Relaxed structures: SnGe2SeTe2

The amount of B in SnGe2SeTe2 was varied, by putting it in place of one Ge atom (next to 6 Te) in cells of 24 and 12 atoms. In each cell the atoms and the lattice relaxed.

B substituting for Ge (next to 6 Te) in SnGe2SeTe2 (P3m1), 12.5% B, spin-polarized, relaxed in PBEsol (GPAW):
{"group": "P3m1", "cell": {"a": 8.249, "c": 10.597}, "sites": [["B", "1a", 0, 0, 0.0902], ["Ge", "1b", "1/3", "2/3", 0.6739], ["Ge", "3d", 0.0105, 0.5053, 0.9944], ["Ge", "3d", 0.3344, 0.1672, 0.6723], ["Se", "1a", 0, 0, 0.4993], ["Se", "3d", 0.5041, 0.0082, 0.499], ["Sn", "1c", "2/3", "1/3", 0.3535], ["Sn", "3d", 0.167, 0.334, 0.3582], ["Te", "1b", "1/3", "2/3", 0.143], ["Te", "1c", "2/3", "1/3", 0.814], ["Te", "3d", 0.1673, 0.3347, 0.8157], ["Te", "3d", 0.3058, 0.1529, 0.1357]]}

B substituting for Ge (next to 6 Te) in SnGe2SeTe2 (P3m1), 25% B, relaxed in PBEsol (GPAW):
12
Lattice="1.998 -3.4606 0 -3.9959 0 0 0 0 -21.3548" pbc="T T T"
Te -1.998 -1.154 -19.679
Ge 0 -2.307 -18.159
Se 0 0 -16.139
Sn -1.998 -1.154 -14.609
Te 0 -2.307 -12.237
Ge 0 0 -10.686
Te -1.998 -1.154 -8.602
Ge 0 -2.307 -7.032
Se 0 0 -5.17
Sn -1.998 -1.154 -3.576
Te 0 -2.307 -1.261
B 0 0 -0.303
